Computed properties of In4BiP3 (Imma)

In4BiP3 was built from InSb (P42/mnm) by replacing Sb by Bi, then replacing 75% of the Bi by P in an ordered pattern.

We optimised the atoms and lattice with plane-wave r2SCAN in VASP, keeping the symmetry. We then ran the hybrid HSE06 (VASP) on the result. For comparison we relaxed it with PBEsol (Quantum ESPRESSO) and the machine-learned potential PET-OMat-S.

Computing times, on virtual CPUs of a shared Intel Xeon server
Method | k-points | One run
r2SCAN (VASP) | 4×4×4 | not given
r2SCAN (GPAW) | 4×4×4 | 21 min on 8 CPUs
PBEsol (Quantum ESPRESSO) | 4×4×4 | not given
HSE06 (VASP) | 2×2×2 | not given
PET-OMat-S | n/a | under 1 s on 1 CPU
One run is the wall time to compute the 16-atom cell from scratch, at fixed geometry with those k-points, plus any analysis of its bands, orbitals and charges, which differs between methods.

Spin-orbit coupling is left out of the properties listed below, though the crystal holds Bi. The formation energy's elemental references include orthorhombic P.

data_In4BiP3
_symmetry_space_group_name_H-M 'Imma'
_symmetry_Int_Tables_number 74
_cell_length_a 8.648
_cell_length_b 10.353
_cell_length_c 10.755
_cell_angle_alpha 90
_cell_angle_beta 90
_cell_angle_gamma 90
loop_
_atom_site_label
_atom_site_fract_x
_atom_site_fract_y
_atom_site_fract_z
In1 0 0.564 0.2347
In2 0.2362 0.25 0.0826
P1 0 0.75 0.0614
Bi1 0 0.25 0.5702
P2 0.25 0.0702 0.25

Method | Band gap (eV) | Formation energy (eV/atom) | Volume per atom (Å³)
r2SCAN | 0.14 | −0.171 | 30.09
HSE06 | 0.43 | n/a | n/a
PBEsol | 0.00 | −0.018 | 29.76
PET-OMat-S | n/a | −0.066 | 31.14

The r2SCAN gap is so narrow that the bands may be crossed or inverted.

At 0 K, PET-OMat-S finds almost no stiffness against one strain. Its r2SCAN energy of mixing from InBi and InP in the P42/mnm structure is +59 meV/atom.